Relaxed structures: ZrPt2NiGe4

A uniaxial stress strained ZrPt2NiGe4 along [010]. Positive strain is tensile. Indices refer to the conventional cell of the ordered crystal (Pm). The atoms and the rest of the lattice relaxed, so that the only stress is the imposed one.

ZrPt2NiGe4 (Pm), relaxed in PBE (CP2K):
{"group": "Pm", "cell": {"a": 5.831, "b": 3.838, "c": 6.183, "beta": 90.99}, "sites": [["Ge", "1a", 0.1661, 0, 0.3823], ["Ge", "1a", 0.7142, 0, 0.1161], ["Ge", "1b", 0.2801, 0.5, 0.9298], ["Ge", "1b", 0.8469, 0.5, 0.5697], ["Ni", "1b", 0.986, 0.5, 0.2004], ["Pt", "1a", 0.0011, 0, 0.7996], ["Pt", "1b", 0.4957, 0.5, 0.3103], ["Zr", "1a", 0.5099, 0, 0.6918]]}

ZrPt2NiGe4 (Pm), -2% uniaxial strain along [010], relaxed in PBEsol (VASP):
{"group": "Pm", "cell": {"a": 5.841, "b": 3.688, "c": 6.084, "beta": 91.51}, "sites": [["Ge", "1a", 0.1653, 0, 0.3865], ["Ge", "1a", 0.7131, 0, 0.1166], ["Ge", "1b", 0.2817, 0.5, 0.9317], ["Ge", "1b", 0.849, 0.5, 0.5608], ["Ni", "1b", 0.9882, 0.5, 0.1932], ["Pt", "1a", 0.998, 0, 0.8046], ["Pt", "1b", 0.4933, 0.5, 0.3126], ["Zr", "1a", 0.5114, 0, 0.6938]]}

ZrPt2NiGe4 (Pm), -2% uniaxial strain along [010], relaxed in PBE (CP2K):
{"group": "Pm", "cell": {"a": 5.886, "b": 3.761, "c": 6.214, "beta": 91.22}, "sites": [["Ge", "1a", 0.1664, 0, 0.385], ["Ge", "1a", 0.7099, 0, 0.1123], ["Ge", "1b", 0.2827, 0.5, 0.9332], ["Ge", "1b", 0.8497, 0.5, 0.5642], ["Ni", "1b", 0.9864, 0.5, 0.1962], ["Pt", "1a", 0.999, 0, 0.8031], ["Pt", "1b", 0.4957, 0.5, 0.3139], ["Zr", "1a", 0.5101, 0, 0.692]]}

ZrPt2NiGe4 (Pm), -1% uniaxial strain along [010], relaxed in PBEsol (VASP):
{"group": "Pm", "cell": {"a": 5.819, "b": 3.726, "c": 6.063, "beta": 91.39}, "sites": [["Ge", "1a", 0.1651, 0, 0.385], ["Ge", "1a", 0.7145, 0, 0.1186], ["Ge", "1b", 0.2807, 0.5, 0.9299], ["Ge", "1b", 0.8481, 0.5, 0.5635], ["Ni", "1b", 0.9878, 0.5, 0.1947], ["Pt", "1a", 0.9991, 0, 0.8035], ["Pt", "1b", 0.4934, 0.5, 0.3112], ["Zr", "1a", 0.5114, 0, 0.6937]]}

ZrPt2NiGe4 (Pm), -1% uniaxial strain along [010], relaxed in PBE (CP2K):
{"group": "Pm", "cell": {"a": 5.859, "b": 3.8, "c": 6.198, "beta": 91.07}, "sites": [["Ge", "1a", 0.1664, 0, 0.3838], ["Ge", "1a", 0.7125, 0, 0.1143], ["Ge", "1b", 0.2811, 0.5, 0.9313], ["Ge", "1b", 0.848, 0.5, 0.5671], ["Ni", "1b", 0.9862, 0.5, 0.1988], ["Pt", "1a", 0.0001, 0, 0.8011], ["Pt", "1b", 0.4958, 0.5, 0.3117], ["Zr", "1a", 0.51, 0, 0.6919]]}

ZrPt2NiGe4 (Pm), +1% uniaxial strain along [010], relaxed in PBEsol (VASP):
{"group": "Pm", "cell": {"a": 5.764, "b": 3.801, "c": 6.03, "beta": 91.15}, "sites": [["Ge", "1a", 0.1646, 0, 0.3819], ["Ge", "1a", 0.717, 0, 0.1217], ["Ge", "1b", 0.2789, 0.5, 0.9265], ["Ge", "1b", 0.8462, 0.5, 0.5694], ["Ni", "1b", 0.987, 0.5, 0.1982], ["Pt", "1a", 0.0012, 0, 0.8011], ["Pt", "1b", 0.4937, 0.5, 0.3083], ["Zr", "1a", 0.5113, 0, 0.6929]]}

ZrPt2NiGe4 (Pm), +1% uniaxial strain along [010], relaxed in PBE (CP2K):
{"group": "Pm", "cell": {"a": 5.799, "b": 3.876, "c": 6.173, "beta": 90.87}, "sites": [["Ge", "1a", 0.166, 0, 0.3806], ["Ge", "1a", 0.7157, 0, 0.1177], ["Ge", "1b", 0.2793, 0.5, 0.9284], ["Ge", "1b", 0.8458, 0.5, 0.5726], ["Ni", "1b", 0.9856, 0.5, 0.2023], ["Pt", "1a", 0.0022, 0, 0.798], ["Pt", "1b", 0.4956, 0.5, 0.309], ["Zr", "1a", 0.5098, 0, 0.6914]]}

ZrPt2NiGe4 (Pm), +2% uniaxial strain along [010], relaxed in PBEsol (VASP):
{"group": "Pm", "cell": {"a": 5.732, "b": 3.839, "c": 6.021, "beta": 91.03}, "sites": [["Ge", "1a", 0.1643, 0, 0.3801], ["Ge", "1a", 0.7178, 0, 0.1229], ["Ge", "1b", 0.2784, 0.5, 0.9252], ["Ge", "1b", 0.8453, 0.5, 0.5725], ["Ni", "1b", 0.9865, 0.5, 0.2004], ["Pt", "1a", 0.0025, 0, 0.7997], ["Pt", "1b", 0.4939, 0.5, 0.3071], ["Zr", "1a", 0.5113, 0, 0.6922]]}

ZrPt2NiGe4 (Pm), +2% uniaxial strain along [010], relaxed in PBE (CP2K):
{"group": "Pm", "cell": {"a": 5.76, "b": 3.915, "c": 6.175, "beta": 90.71}, "sites": [["Ge", "1a", 0.1666, 0, 0.3789], ["Ge", "1a", 0.7185, 0, 0.1188], ["Ge", "1b", 0.2775, 0.5, 0.927], ["Ge", "1b", 0.8434, 0.5, 0.5758], ["Ni", "1b", 0.9859, 0.5, 0.2067], ["Pt", "1a", 0.0032, 0, 0.7951], ["Pt", "1b", 0.4956, 0.5, 0.3066], ["Zr", "1a", 0.5093, 0, 0.6911]]}

ZrPt2NiGe4 (Pm), +2% uniaxial strain along [010], other dimensions held, relaxed in PBEsol (VASP):
{"group": "Pm", "cell": {"a": 5.793, "b": 3.839, "c": 6.044, "beta": 91.27}, "sites": [["Ge", "1a", 0.1658, 0, 0.3815], ["Ge", "1a", 0.7213, 0, 0.1236], ["Ge", "1b", 0.2753, 0.5, 0.9248], ["Ge", "1b", 0.8435, 0.5, 0.5707], ["Ni", "1b", 0.9883, 0.5, 0.2012], ["Pt", "1a", 0.0007, 0, 0.7986], ["Pt", "1b", 0.4947, 0.5, 0.3055], ["Zr", "1a", 0.5105, 0, 0.6941]]}

ZrPt2NiGe4 (Pm), +2% uniaxial strain along [010], other dimensions held, relaxed in PBE (CP2K):
{"group": "Pm", "cell": {"a": 5.832, "b": 3.915, "c": 6.18, "beta": 90.98}, "sites": [["Ge", "1a", 0.1678, 0, 0.3806], ["Ge", "1a", 0.7216, 0, 0.1202], ["Ge", "1b", 0.2744, 0.5, 0.9257], ["Ge", "1b", 0.8416, 0.5, 0.5738], ["Ni", "1b", 0.9882, 0.5, 0.2067], ["Pt", "1a", 0.0013, 0, 0.7948], ["Pt", "1b", 0.4962, 0.5, 0.305], ["Zr", "1a", 0.5089, 0, 0.6932]]}
